Relaxed structures: Rh4Ni2In2BC

In Rh4Ni2In2BC, every Ni atom was replaced by Co, Cu or Ir. Each began in the structure of Rh4Ni2In2BC, and the atoms and the lattice relaxed within its symmetry.

Rh4Co2In2BC (I4/mmm), spin-polarized, relaxed in PBEsol:
{"group": "I4/mmm", "cell": {"a": 5.763, "c": 7.668}, "sites": [["B", "2a", 0, 0, 0], ["C", "2b", 0, 0, 0.5], ["Co", "4e", 0, 0, 0.2571], ["In", "4d", 0, 0.5, 0.25], ["Rh", "8h", 0.2487, 0.2487, 0.5]]}

Rh4Cu2In2BC (I4/mmm), relaxed in PBEsol:
{"group": "I4/mmm", "cell": {"a": 5.746, "c": 7.988}, "sites": [["B", "2a", 0, 0, 0], ["C", "2b", 0, 0, 0.5], ["Cu", "4e", 0, 0, 0.2539], ["In", "4d", 0, 0.5, 0.25], ["Rh", "8h", 0.2476, 0.2476, 0.5]]}

Rh4Ir2In2BC (I4/mmm), relaxed in PBEsol:
{"group": "I4/mmm", "cell": {"a": 5.8, "c": 8.131}, "sites": [["B", "2a", 0, 0, 0], ["C", "2b", 0, 0, 0.5], ["In", "4d", 0, 0.5, 0.25], ["Ir", "4e", 0, 0, 0.2528], ["Rh", "8h", 0.2479, 0.2479, 0.5]]}

Rh4Ir2In2BC (I4/mmm), held on the lattice of Rh4Ni2In2BC, relaxed in r2SCAN:
{"group": "I4/mmm", "cell": {"a": 5.795, "c": 7.754}, "sites": [["B", "2a", 0, 0, 0], ["C", "2b", 0, 0, 0.5], ["In", "4d", 0, 0.5, 0.25], ["Ir", "4e", 0, 0, 0.2529], ["Rh", "8h", 0.249, 0.249, 0.5]]}

Rh4Ir2In2BC (I4/mmm), held on the lattice of Rh4Ni2In2BC, relaxed in PBEsol:
{"group": "I4/mmm", "cell": {"a": 5.761, "c": 7.738}, "sites": [["B", "2a", 0, 0, 0], ["C", "2b", 0, 0, 0.5], ["In", "4d", 0, 0.5, 0.25], ["Ir", "4e", 0, 0, 0.2526], ["Rh", "8h", 0.2486, 0.2486, 0.5]]}
